Relaxed structures: In2GaAs3

Films of In2GaAs3 were cut with (010) or (100) faces. Each has the bulk's composition, and bare surfaces. Indices refer to the conventional cell of the ordered crystal (Imm2). On the cubic axes of the simpler crystal in which Ga and In aren't told apart, (010) is of the type {110} and (100) is of the type {110}. The in-plane lattice was held at the bulk's, and all atoms relaxed.

The (010) surface of In2GaAs3 (Imm2), 12.6 Å film, relaxed in PBEsol (VASP):
12
Lattice="4.2004 0 0 0 5.9556 0 0 0 23.4508" pbc="T T F"
As 0 5.777 6.298
In 2.1 1.169 7.023
Ga 0 4.594 8.456
As 2.1 3.235 8.611
As 0 0.011 10.524
In 2.1 1.591 10.706
In 0 4.569 12.745
As 2.1 2.989 12.927
As 0 0.258 14.839
Ga 2.1 1.616 14.995
In 0 4.147 16.427
As 2.1 2.799 17.153
